Ba2Ni2OS2F2 (I4/mmm)

Ba2Ni2OS2F2 was built from Sr2Fe2OS2F2 (I4/mmm) by replacing Sr by Ba, then replacing Fe by Ni.

The geometry is from PBEsol (Quantum ESPRESSO, 45 Ry cutoff) under symmetry constraints. Single-point runs followed with PBE (VASP). Values from the machine-learned potential PET-OMat-S follow a separate relaxation.

Computing times, on virtual CPUs of a shared server
Method | k-points | One run
PBEsol (Quantum ESPRESSO) | 8×8×8 | 6.3 min on 8 CPUs
PBE (VASP) | 8×8×8 | not given
PET-OMat-S | n/a | under 1 s on 1 CPU
One run is the wall time to compute the 9-atom cell from scratch, at fixed geometry with those k-points, plus any analysis of its bands, orbitals and charges, which differs between methods.

The density of states is a broadened average over interpolated bands, and can be 20% or more from the value at the Fermi level itself. The formation energy's elemental references include the S8 molecule. The spins were started parallel, and another order may lie lower.

Property | Method and value
Formation energy (eV/atom) | PBEsol gives −1.938
Spin moment per atom (μB) | PBEsol gives 0.05, PBE gives 0.20
Volume per atom (Å³) | PBEsol gives 16.23, PET-OMat-S gives 18.04
Bulk modulus (GPa) | PET-OMat-S gives 70
Density of states at E_F (states/eV per atom) | PBEsol gives 0.56, PBE gives 0.53

It has no band gap in PBEsol.

At 0 K, PET-OMat-S finds no imaginary vibration in a supercell of 36 atoms.

The crystal is tetragonal (I4/mmm). Its primitive cell in extended XYZ format, in Å:
9
Lattice="0 -2.8239 -2.8239 0 -2.8239 2.8239 -9.1573 0 -2.8239" pbc="T T T"
O 0 -2.824 0
F -4.579 -1.412 -1.412
F -4.579 -4.236 -1.412
S -7.72 -2.824 0
S -1.437 -2.824 -2.824
Ni 0 -1.412 1.412
Ni 0 -1.412 -1.412
Ba -6.23 -2.824 -2.824
Ba -2.928 -2.824 0